Relaxed structures: Ir3Pt

One point defect at a time was put into Ir3Pt: Ir vacancy (site 2 of 2); C interstitial. The perfect cell has 32 atoms. Its lattice was held, and the atoms relaxed.

Ir3Pt (I4/mmm), relaxed in TM (VASP):
{"group": "I4/mmm", "cell": {"a": 3.848, "c": 7.727}, "sites": [["Ir", "2a", 0, 0, 0], ["Ir", "4d", 0, 0.5, 0.25], ["Pt", "2b", 0, 0, 0.5]]}

Ir3Pt (I4/mmm), relaxed in r2SCAN+SOC (our DFT code):
{"group": "I4/mmm", "cell": {"a": 3.863, "c": 7.757}, "sites": [["Ir", "2a", 0, 0, 0], ["Ir", "4d", 0, 0.5, 0.25], ["Pt", "2b", 0, 0, 0.5]]}

A neutral Ir vacancy (site 2 of 2) in Ir3Pt (I4/mmm), 32-atom cell, relaxed in r2SCAN (our DFT code):
{"group": "P-4m2", "cell": {"a": 7.723, "c": 7.754}, "sites": [["Ir", "1a", 0, 0, 0], ["Ir", "1c", 0.5, 0.5, 0.5], ["Ir", "1d", 0, 0, 0.5], ["Ir", "2g", 0, 0.5, 0.5004], ["Ir", "2g", 0, 0.5, 0.9992], ["Ir", "4h", 0.2505, 0.2505, 0], ["Ir", "4i", 0.2509, 0.2509, 0.5], ["Ir", "4j", 0, 0.2517, 0.7498], ["Ir", "4k", 0.248, 0.5, 0.2504], ["Pt", "4j", 0, 0.2498, 0.2502], ["Pt", "4k", 0.2565, 0.5, 0.7565]]}

A neutral Ir vacancy (site 2 of 2) in Ir3Pt (I4/mmm), 32-atom cell, relaxed in PBEsol (our DFT code):
{"group": "P-4m2", "cell": {"a": 7.692, "c": 7.722}, "sites": [["Ir", "1a", 0, 0, 0], ["Ir", "1c", 0.5, 0.5, 0.5], ["Ir", "1d", 0, 0, 0.5], ["Ir", "2g", 0, 0.5, 0.5001], ["Ir", "2g", 0, 0.5, 0.9991], ["Ir", "4h", 0.2507, 0.2507, 0], ["Ir", "4i", 0.2509, 0.2509, 0.5], ["Ir", "4j", 0, 0.2515, 0.7498], ["Ir", "4k", 0.2482, 0.5, 0.2501], ["Pt", "4j", 0, 0.2497, 0.25], ["Pt", "4k", 0.256, 0.5, 0.756]]}

A neutral Ir vacancy (site 2 of 2) in Ir3Pt (I4/mmm), 32-atom cell, relaxed in TM (VASP):
{"group": "P-4m2", "cell": {"a": 7.697, "c": 7.727}, "sites": [["Ir", "1a", 0, 0, 0], ["Ir", "1c", 0.5, 0.5, 0.5], ["Ir", "1d", 0, 0, 0.5], ["Ir", "2g", 0, 0.5, 0.5003], ["Ir", "2g", 0, 0.5, 0.9992], ["Ir", "4h", 0.2508, 0.2508, 0], ["Ir", "4i", 0.2509, 0.2509, 0.5], ["Ir", "4j", 0, 0.2516, 0.7499], ["Ir", "4k", 0.2484, 0.5, 0.25], ["Pt", "4j", 0, 0.2498, 0.25], ["Pt", "4k", 0.2561, 0.5, 0.756]]}

A neutral Ir vacancy (site 2 of 2) in Ir3Pt (I4/mmm), 32-atom cell, relaxed in r2SCAN+SOC (our DFT code):
{"group": "P-4m2", "cell": {"a": 7.727, "c": 7.757}, "sites": [["Ir", "1a", 0, 0, 0], ["Ir", "1c", 0.5, 0.5, 0.5], ["Ir", "1d", 0, 0, 0.5], ["Ir", "2g", 0, 0.5, 0.5], ["Ir", "2g", 0, 0.5, 0], ["Ir", "4h", 0.2506, 0.2506, 0], ["Ir", "4i", 0.2511, 0.2511, 0.5], ["Ir", "4j", 0, 0.2521, 0.7497], ["Ir", "4k", 0.2486, 0.5, 0.2501], ["Pt", "4j", 0, 0.2497, 0.2501], ["Pt", "4k", 0.2565, 0.5, 0.7566]]}

A neutral C interstitial in Ir3Pt (I4/mmm), 32-atom cell, relaxed in r2SCAN (our DFT code):
{"group": "P4mm", "cell": {"a": 7.723, "c": 7.754}, "sites": [["C", "1a", 0, 0, 0.7648], ["Ir", "1a", 0, 0, 0.0218], ["Ir", "1b", 0.5, 0.5, 0.998], ["Ir", "2c", 0, 0.5, 0.0022], ["Ir", "4d", 0.2541, 0.2541, 0.4967], ["Ir", "4e", 0, 0.2533, 0.2512], ["Ir", "4e", 0, 0.261, 0.7485], ["Ir", "4f", 0.2506, 0.5, 0.2482], ["Ir", "4f", 0.2515, 0.5, 0.7493], ["Pt", "1a", 0, 0, 0.4879], ["Pt", "1b", 0.5, 0.5, 0.4992], ["Pt", "2c", 0, 0.5, 0.4962], ["Pt", "4d", 0.2518, 0.2518, 0.0015]]}

A neutral C interstitial in Ir3Pt (I4/mmm), 32-atom cell, relaxed in PBEsol (our DFT code):
{"group": "P4mm", "cell": {"a": 7.692, "c": 7.722}, "sites": [["C", "1a", 0, 0, 0.7622], ["Ir", "1a", 0, 0, 0.0201], ["Ir", "1b", 0.5, 0.5, 0.9985], ["Ir", "2c", 0, 0.5, 0.0023], ["Ir", "4d", 0.2539, 0.2539, 0.4968], ["Ir", "4e", 0, 0.2532, 0.251], ["Ir", "4e", 0, 0.2614, 0.7487], ["Ir", "4f", 0.2506, 0.5, 0.2484], ["Ir", "4f", 0.2516, 0.5, 0.7495], ["Pt", "1a", 0, 0, 0.4881], ["Pt", "1b", 0.5, 0.5, 0.4994], ["Pt", "2c", 0, 0.5, 0.4965], ["Pt", "4d", 0.2517, 0.2517, 0.0015]]}

A neutral C interstitial in Ir3Pt (I4/mmm), 32-atom cell, relaxed in TM (VASP):
{"group": "P4mm", "cell": {"a": 7.697, "c": 7.727}, "sites": [["C", "1a", 0, 0, 0.7606], ["Ir", "1a", 0, 0, 0.0197], ["Ir", "1b", 0.5, 0.5, 0.9986], ["Ir", "2c", 0, 0.5, 0.0025], ["Ir", "4d", 0.2538, 0.2538, 0.497], ["Ir", "4e", 0, 0.253, 0.2511], ["Ir", "4e", 0, 0.2618, 0.7488], ["Ir", "4f", 0.2506, 0.5, 0.2485], ["Ir", "4f", 0.2518, 0.5, 0.7495], ["Pt", "1a", 0, 0, 0.4883], ["Pt", "1b", 0.5, 0.5, 0.4992], ["Pt", "2c", 0, 0.5, 0.4963], ["Pt", "4d", 0.2516, 0.2516, 0.0016]]}

A neutral C interstitial in Ir3Pt (I4/mmm), 32-atom cell, relaxed in r2SCAN+SOC (our DFT code):
{"group": "P4mm", "cell": {"a": 7.727, "c": 7.757}, "sites": [["C", "1a", 0, 0, 0.7651], ["Ir", "1a", 0, 0, 0.0219], ["Ir", "1b", 0.5, 0.5, 0.9984], ["Ir", "2c", 0, 0.5, 0.0023], ["Ir", "4d", 0.2536, 0.2536, 0.4968], ["Ir", "4e", 0, 0.2535, 0.2509], ["Ir", "4e", 0, 0.261, 0.7486], ["Ir", "4f", 0.2508, 0.5, 0.2483], ["Ir", "4f", 0.2515, 0.5, 0.7493], ["Pt", "1a", 0, 0, 0.4877], ["Pt", "1b", 0.5, 0.5, 0.4991], ["Pt", "2c", 0, 0.5, 0.4963], ["Pt", "4d", 0.2516, 0.2516, 0.0013]]}
